Computed properties of Ta5VPdAu (Pm)

Ta5VPdAu was built from Ta5VPt2 (P-4m2) by replacing Pt by Au, then making a 2 + 2 superlattice of Au and Pd (100) planes.

Structure relaxed by r2SCAN in the program VASP. Relaxed separately: PBEsol (VASP).

Computing times, on virtual CPUs of a shared Intel Xeon server
Method | k-points | One run
r2SCAN (VASP) | 7×7×3 | not given
PBEsol (VASP) | 7×7×3 | not given
PBEsol+DMFT (w2dynamics) | 8×8×4 | 26 min on 16 CPUs
One run is the wall time to compute the 16-atom cell from scratch, at fixed geometry with those k-points, plus any analysis of its bands, orbitals and charges, which differs between methods. DMFT's k-points and times are for primitive cells, which can have fewer atoms, and one run covers its bands and all the iterations of its loop.

r2SCAN tends to overstate a metal's moments. Bulk Ta5VPdAu (2 + 2 superlattice) was computed with parallel spins. At its relaxed geometry under PBEsol, one antiparallel start ends about 20 meV per magnetic atom higher, and no other order was tried. That test may not hold for r2SCAN, which finds much larger moments. The k-mesh alone can make changes of about 3% in the density of states, so its trend here is hardly resolved.

The crystal is monoclinic, Pm (No. 6), with a = 5.104 Å, b = 5.169 Å, c = 10.326 Å, β = 90.0°. Its sites are V 1a (0.500, 0, 0.9972), 1a (0.499, 0, 0.5028); Ta 1a (0.998, 0, 0.9993), 1a (0.002, 0, 0.5006), 2c (0.252, 0.250, 0.7480), 2c (0.247, 0.252, 0.2522), 1b (0.752, 1/2, 0.8726), 1b (0.748, 1/2, 0.3764), 1b (0.749, 1/2, 0.6253), 1b (0.751, 1/2, 0.1255); Pd 1a (0.747, 0, 0.7497), 1b (0.256, 1/2, 0.5003); Au 1a (0.739, 0, 0.2501), 1b (0.259, 1/2, 0.9999).

At 0 K, the machine-learned potential PET-OMat-S finds no imaginary vibration in a supercell of 64 atoms.

Property | Method and value
Formation energy (eV/atom) | r2SCAN gives −0.111, PBEsol gives −0.105
Spin moment per atom (μB) | r2SCAN gives 0.20, PBEsol gives 0.13
Volume per atom (Å³) | r2SCAN gives 17.02, PBEsol gives 16.63

It has no band gap in r2SCAN. Dynamical mean-field theory (PBEsol+DMFT in w2dynamics; U = 5.1 eV and J = 0.7 eV on Pd d; U = 4.9 eV and J = 0.64 eV on V d) describes the paramagnet at 600 K. Such results depend on U and J. The paramagnet is a metal whose quasiparticles are damped, so its mass enhancement is rough. It has a mass enhancement of 1.4 and unscreened d moments of up to 1.0 μB.